Relaxed structures: Nb2MoN3

In Nb2MoN3, one N atom in 12 (next to 3 Mo and 3 Nb) was replaced by B, C or S. All runs used one cell of 24 atoms, in which the atoms and the lattice relaxed.

B substituting for N (next to 3 Mo and 3 Nb) in Nb2MoN3 (P-6m2), 1 in 12, relaxed in PBEsol (VASP):
{"group": "P3m1", "cell": {"a": 5.841, "c": 8.519}, "sites": [["B", "1a", 0, 0, 0.3426], ["Mo", "1c", "2/3", "1/3", 0.4994], ["Mo", "3d", 0.1682, 0.3363, 0.5009], ["N", "1a", 0, 0, 0.6619], ["N", "1a", 0, 0, 0.9984], ["N", "3d", 0.0026, 0.5013, 0.3393], ["N", "3d", 0.5011, 0.0023, 0.9978], ["N", "3d", 0.5019, 0.0038, 0.6633], ["Nb", "1c", "2/3", "1/3", 0.1678], ["Nb", "1c", "2/3", "1/3", 0.8313], ["Nb", "3d", 0.1664, 0.3328, 0.8313], ["Nb", "3d", 0.1679, 0.3358, 0.1669]]}

C substituting for N (next to 3 Mo and 3 Nb) in Nb2MoN3 (P-6m2), 1 in 12, relaxed in PBEsol (VASP):
{"group": "P3m1", "cell": {"a": 5.83, "c": 8.498}, "sites": [["C", "1a", 0, 0, 0.3413], ["Mo", "1c", "2/3", "1/3", 0.4996], ["Mo", "3d", 0.1662, 0.3324, 0.4998], ["N", "1a", 0, 0, 0.6624], ["N", "1a", 0, 0, 0.9993], ["N", "3d", 0.0011, 0.5006, 0.3378], ["N", "3d", 0.5005, 0.0011, 0.9991], ["N", "3d", 0.5007, 0.0015, 0.6629], ["Nb", "1c", "2/3", "1/3", 0.1682], ["Nb", "1c", "2/3", "1/3", 0.8312], ["Nb", "3d", 0.1666, 0.3333, 0.8314], ["Nb", "3d", 0.1669, 0.3338, 0.1683]]}

S substituting for N (next to 3 Mo and 3 Nb) in Nb2MoN3 (P-6m2), 1 in 12, relaxed in PBEsol (VASP):
{"group": "P3m1", "cell": {"a": 5.89, "c": 8.605}, "sites": [["Mo", "1c", "2/3", "1/3", 0.4996], ["Mo", "3d", 0.1781, 0.3563, 0.5068], ["N", "1a", 0, 0, 0.6683], ["N", "1a", 0, 0, 0.9971], ["N", "3d", 0.0016, 0.5008, 0.3359], ["N", "3d", 0.5013, 0.0027, 0.9967], ["N", "3d", 0.5021, 0.0043, 0.6665], ["Nb", "1c", "2/3", "1/3", 0.1675], ["Nb", "1c", "2/3", "1/3", 0.8319], ["Nb", "3d", 0.1658, 0.3316, 0.8309], ["Nb", "3d", 0.172, 0.3441, 0.162], ["S", "1a", 0, 0, 0.3394]]}
